Computed properties of Al2PbGeI2 (P3m1)

The starting structure is that of LaGeI (P-3m1), with half of the Ge replaced by Pb and La replaced by Al in one ordered arrangement.

We optimised the atoms and lattice with plane-wave PBE+D3(BJ) in GPAW, keeping the symmetry. For comparison we relaxed it with LDA (Quantum ESPRESSO).

Computing times, on virtual CPUs of a shared server
Method | k-points | One run
PBE+D3(BJ) (GPAW) | 10×10×3 | 40 s on 4 CPUs
LDA (Quantum ESPRESSO) | 10×10×3 | not given
SCAN (GPAW) | 10×10×3 | 4.8 min on 8 CPUs
One run is the wall time to compute the 6-atom cell from scratch, at fixed geometry with those k-points, plus any analysis of its bands, orbitals and charges, which differs between methods.

The density of states is a broadened average over interpolated bands, and can be 20% or more from the value at the Fermi level itself. The formation energy's elemental references include the I2 molecule.

data_Al2PbGeI2
_symmetry_space_group_name_H-M 'P3m1'
_symmetry_Int_Tables_number 156
_cell_length_a 4.029
_cell_length_b 4.029
_cell_length_c 11.884
_cell_angle_alpha 90
_cell_angle_beta 90
_cell_angle_gamma 120
loop_
_atom_site_label
_atom_site_fract_x
_atom_site_fract_y
_atom_site_fract_z
Al1 0 0 0.1944
Al2 0 0 0.7844
Ge1 0.6667 0.3333 0.0905
I1 0.6667 0.3333 0.6364
I2 0.3333 0.6667 0.35
Pb1 0.3333 0.6667 0.9443

Property | Method and value
Formation energy (eV/atom) | PBE+D3(BJ) gives −0.223, LDA gives −0.280
Volume per atom (Å³) | PBE+D3(BJ) gives 27.84, LDA gives 26.74
Density of states at E_F (states/eV per atom) | PBE+D3(BJ) gives 0.29, LDA gives 0.28

It has no band gap in PBE+D3(BJ).

At 0 K, local-orbital PBE+D3 in the program CP2K finds no imaginary vibration at the zone centre.